Relaxed structures: VNi2Ga

Films of VNi2Ga with (110) faces were cut to different thicknesses. Each has the bulk's composition, and bare surfaces. The in-plane lattice was held at the bulk's, and all atoms relaxed.

VNi2Ga (P4/mmm), relaxed in r2SCAN (VASP):
{"group": "P4/mmm", "cell": {"a": 2.628, "c": 6.838}, "sites": [["Ga", "1d", 0.5, 0.5, 0.5], ["Ni", "2g", 0, 0, 0.2565], ["V", "1c", 0.5, 0.5, 0]]}

The (110) surface of VNi2Ga (P4/mmm), 3.7 Å film, relaxed in r2SCAN (VASP):
8
Lattice="6.8359 0 0 0 3.7174 0 0 0 14.8515" pbc="T T F"
Ga 3.418 0 6.172
Ni 1.928 1.859 6.646
Ni 4.907 1.859 6.646
V 0 0 6.708
V 0 1.859 8.143
Ni 1.928 0 8.205
Ni 4.907 0 8.205
Ga 3.418 1.859 8.68

The (110) surface of VNi2Ga (P4/mmm), 3.7 Å film, relaxed in PBEsol (GPAW):
8
Lattice="6.8227 0 0 0 3.7165 0 0 0 14.8515" pbc="T T F"
Ga 3.411 0 6.179
Ni 1.9 1.858 6.649
Ni 4.923 1.858 6.649
V 0 0 6.695
Ni 1.9 0 8.203
Ni 4.923 0 8.203
V 0 1.858 8.157
Ga 3.411 1.858 8.672

The (110) surface of VNi2Ga (P4/mmm), 5.6 Å film, relaxed in r2SCAN (VASP):
12
Lattice="6.8359 0 0 0 3.7174 0 0 0 16.703" pbc="T T F"
Ga 3.418 0 6.183
Ni 1.823 1.859 6.601
Ni 5.013 1.859 6.601
V 0 0 6.711
Ni 1.808 0 8.352
Ni 5.028 0 8.352
V 0 1.859 8.352
Ga 3.418 1.859 8.352
V 0 0 9.992
Ni 1.823 1.859 10.102
Ni 5.013 1.859 10.102
Ga 3.418 0 10.52

The (110) surface of VNi2Ga (P4/mmm), 5.6 Å film, relaxed in PBEsol (GPAW):
12
Lattice="6.8227 0 0 0 3.7165 0 0 0 16.703" pbc="T T F"
Ga 3.411 0 6.167
Ni 1.807 1.858 6.606
Ni 5.016 1.858 6.606
V 0 0 6.705
Ni 1.784 0 8.352
Ni 5.039 0 8.352
V 0 1.858 8.352
Ga 3.411 1.858 8.352
V 0 0 9.998
Ni 1.807 1.858 10.097
Ni 5.016 1.858 10.097
Ga 3.411 0 10.536

The (110) surface of VNi2Ga (P4/mmm), 7.4 Å film, relaxed in r2SCAN (VASP):
16
Lattice="6.8359 0 0 0 3.7174 0 0 0 18.5546" pbc="T T F"
Ga 3.418 0 6.171
Ni 1.807 1.859 6.601
Ni 5.029 1.859 6.601
V 0 0 6.71
Ni 1.796 0 8.344
Ni 5.04 0 8.344
Ga 3.418 1.859 8.31
V 0 1.859 8.372
V 0 0 10.183
Ga 3.418 0 10.244
Ni 1.796 1.859 10.21
Ni 5.04 1.859 10.21
V 0 1.859 11.844
Ni 1.807 0 11.953
Ni 5.029 0 11.953
Ga 3.418 1.859 12.384

The (110) surface of VNi2Ga (P4/mmm), 7.4 Å film, relaxed in PBEsol (GPAW):
16
Lattice="6.8227 0 0 0 3.7165 0 0 0 18.5546" pbc="T T F"
Ga 3.411 0 6.162
Ni 1.787 1.858 6.608
Ni 5.036 1.858 6.608
V 0 0 6.701
Ni 1.772 0 8.346
Ni 5.05 0 8.346
Ga 3.411 1.858 8.308
V 0 1.858 8.373
V 0 0 10.182
Ga 3.411 0 10.247
Ni 1.772 1.858 10.209
Ni 5.05 1.858 10.209
Ni 1.787 0 11.947
Ni 5.036 0 11.947
V 0 1.858 11.853
Ga 3.411 1.858 12.393
